Monoclinic RbCdInI4Br2 from first principles

This crystal was built from RbCdInBr6 (P312) by replacing 66.7% of the Br by I in an ordered pattern.

The geometry is from r2SCAN (VASP, 450 eV cutoff) under symmetry constraints. Values from the hybrid HSE06 (VASP) and PBEsol (VASP) follow a separate relaxation.

Computing times, on virtual CPUs of a shared Intel Xeon server
Method | k-points | One run
r2SCAN (VASP) | 4×4×3 | not given
r2SCAN (GPAW) | 4×4×3 | 5.4 min on 4 CPUs
PBEsol (VASP) | 4×4×3 | not given
LAK (VASP) | 4×4×3 | not given
MGGAC (VASP) | 4×4×3 | not given
DD-RSH-CAM (VASP) | 2×2×2 | not given
HSE06 (VASP) | 2×2×2 | not given
One run is the wall time to compute the 9-atom cell from scratch, at fixed geometry with those k-points, plus any analysis of its bands, orbitals and charges, which differs between methods. One run of DD-RSH-CAM (VASP) leaves out the run for its permittivity. Semilocal runs correct the energies, forces and stresses of HSE06 (VASP) for a coarse k-mesh, and a single run's time leaves them out.

Spin-orbit coupling is left out of the properties listed below, though the crystal holds I. The formation energy's elemental references include the Br2 molecule and the I2 molecule. The HSE06 k-mesh is coarse, which can put its gap about 0.05 eV off.

data_RbCdInI4Br2
_symmetry_space_group_name_H-M 'C2'
_symmetry_Int_Tables_number 5
_cell_length_a 7.284
_cell_length_b 13.138
_cell_length_c 8.025
_cell_angle_alpha 90
_cell_angle_beta 94.31
_cell_angle_gamma 90
loop_
_atom_site_label
_atom_site_fract_x
_atom_site_fract_y
_atom_site_fract_z
I1 0.1572 0.8115 0.2787
I2 0.121 0.4999 0.2836
Br1 0.1731 0.1787 0.3148
Rb1 0 0.0271 0
Cd1 0 0.3304 0.5
In1 0 0.6623 0.5

Band gap (eV): r2SCAN gives 2.38, HSE06 gives 2.98, PBEsol gives 1.95
Formation energy (eV/atom): r2SCAN gives −1.158, HSE06 gives −1.043, PBEsol gives −1.011
Volume per atom (Å³): r2SCAN gives 42.55, HSE06 gives 43.30, PBEsol gives 41.26
Mean static permittivity: PBEsol gives 8.3

In r2SCAN the gap is indirect; the valence edge is mainly I p; the conduction edge is mainly In s and I p. Local-orbital LDA in the program SIESTA disagrees on the volume per atom, giving 36.50 Å³. The hybrid DD-RSH-CAM in the program VASP disagrees on the band gap, giving 3.95 eV.

At 0 K, PBEsol finds no imaginary vibration at the zone centre, though local-orbital LDA in the program SIESTA finds a vibration that is very soft or unstable.